Ba5SrZn2 (I4/mmm)

Ba5SrZn2 was built from Sr3Zn (P4/mmm) by replacing 83.3% of the Sr by Ba in an ordered pattern.

How was it computed?
The DFT code relaxed the cell in r2SCAN, with the DFT code's soft PAW datasets, plane waves to 500 eV, Gaussian smearing of 0.1 eV. A copy was also relaxed with the hybrid HSE06 and PBEsol.

Computing times, on virtual CPUs of a shared AMD EPYC server
Method | k-points | One run
r2SCAN | 7×7×7 | 1.7 min on 1 CPU
PBEsol | 7×7×7 | 59 s on 1 CPU
r2SCAN+SOC | 7×7×7 | 92 s on 2 CPUs
HSE06 | 6×6×6 | 34 s on 12 CPUs
One run is the wall time to compute the 8-atom cell from scratch, at fixed geometry with those k-points, plus any analysis of its bands, orbitals and charges, which differs between methods.

HSE06 tends to make a metal's bands too wide and its moments too large, so a GGA is often nearer to measurement. The density of states is a broadened average over interpolated bands, and can be 20% or more from the value at the Fermi level itself.

What does the calculation predict?
Property | r2SCAN | HSE06 | PBEsol
Formation energy (eV/atom) | −0.093 | −0.085 | −0.074
Volume per atom (Å³) | 48.18 | 49.35 | 43.86
Bulk modulus (GPa) | n/a | 13 | 14
Density of states within 0.4 eV of E_F (states/eV per atom) | 1.11 | 0.98 | 1.20
Shear modulus (GPa) | n/a | 9 | 10
Debye temperature from elasticity (K) | n/a | 137 | 142

It has no band gap in r2SCAN. It has none in HSE06 either.

What is known of its stability?
At 0 K, r2SCAN finds no imaginary vibration at the zone centre, though the machine-learned potential PET-MAD-S 1.6 finds it unstable, with imaginary vibration in a supercell of 32 atoms (down to 55i cm⁻¹). Its r2SCAN energy of mixing from Sr3Zn and Ba3Zn in the P4/mmm structure is −6 meV/atom.

Where are the atoms?
The crystal is tetragonal (I4/mmm). Its primitive cell in extended XYZ format, in Å:
8
Lattice="-4.1778 4.1778 0 -4.1778 -4.1778 0 4.1778 0 11.0412" pbc="T T T"
Zn 0 0 5.462
Zn -4.178 0 5.58
Ba 0 0 0
Ba -2.089 -2.089 3.612
Ba -2.089 2.089 3.612
Ba -2.089 -2.089 7.43
Ba -2.089 2.089 7.43
Sr -4.178 0 0